Relaxed structures: PrIr2Ge2

Films of PrIr2Ge2 with (100) faces were cut to different thicknesses. Each has the bulk's composition, and bare surfaces. The in-plane lattice was held at the bulk's, and all atoms relaxed.

PrIr2Ge2 (P4/nmm), spin-polarized, relaxed in PBEsol (VASP):
{"group": "P4/nmm", "origin": 2, "cell": {"a": 4.22, "c": 10.035}, "sites": [["Ge", "2b", 0.25, 0.75, 0.5], ["Ge", "2c", 0.25, 0.25, 0.1313], ["Ir", "2a", 0.25, 0.75, 0], ["Ir", "2c", 0.25, 0.25, 0.3716], ["Pr", "2c", 0.25, 0.25, 0.7438]]}

The (100) surface of PrIr2Ge2 (P4/nmm), 4.2 Å film, spin-polarized, relaxed in PBEsol (VASP):
10
Lattice="4.2197 0 0 0 10.0352 0 0 0 15.1101" pbc="T T F"
Ge 0 1.199 6.139
Pr 0 8.151 6.334
Ir 2.11 0.023 6.631
Ge 2.11 4.411 6.822
Ir 0 3.304 7.441
Ir 2.11 6.731 7.669
Ge 0 5.625 8.288
Ir 0 10.013 8.479
Pr 2.11 1.884 8.776
Ge 2.11 8.836 8.971
